Computed properties of BeVMn (Ama2)

The starting structure is that of Be2Ru (P6_3/mmc), with half of the Be replaced by Mn and Ru replaced by V in one ordered arrangement.

We optimised the atoms and lattice with plane-wave PBEsol in Quantum ESPRESSO, keeping the symmetry. For comparison we relaxed it with the machine-learned potential MACE-MPA-0.

Computing times, on virtual CPUs of a shared server
Method | k-points | One run
PBEsol (Quantum ESPRESSO) | 5×9×9 | 1.8 min on 8 CPUs
MACE-MPA-0 | n/a | under 1 s on 1 CPU
One run is the wall time to compute the 12-atom cell from scratch, at fixed geometry with those k-points, plus any analysis of its bands, orbitals and charges, which differs between methods.

The density of states is a broadened average over interpolated bands, and can be 20% or more from the value at the Fermi level itself. The properties listed below are for a state with no moment on Mn. The formation energy's elemental references include antiferromagnetic fcc Mn.

Property | PBEsol | MACE-MPA-0
Formation energy (eV/atom) | −0.173 | −0.194
Volume per atom (Å³) | 10.41 | 10.74
Bulk modulus (GPa) | n/a | 184
Density of states within 0.4 eV of E_F (states/eV per atom) | 0.84 | n/a

It has no band gap in PBEsol, and the states at the Fermi level are mainly V d and Mn d.

At 0 K, MACE-MPA-0 finds no imaginary vibration in a supercell of 48 atoms.

The crystal is orthorhombic, Ama2 (No. 40), with a = 7.273 Å, b = 7.679 Å, c = 4.472 Å. Its sites are Be 4a (0, 0, 0.988), 4b (1/4, 0.080, 0.756); V 8c (0.558, 0.166, 0.491); Mn 4b (1/4, 0.085, 0.261), 4b (3/4, 0.169, 0.011).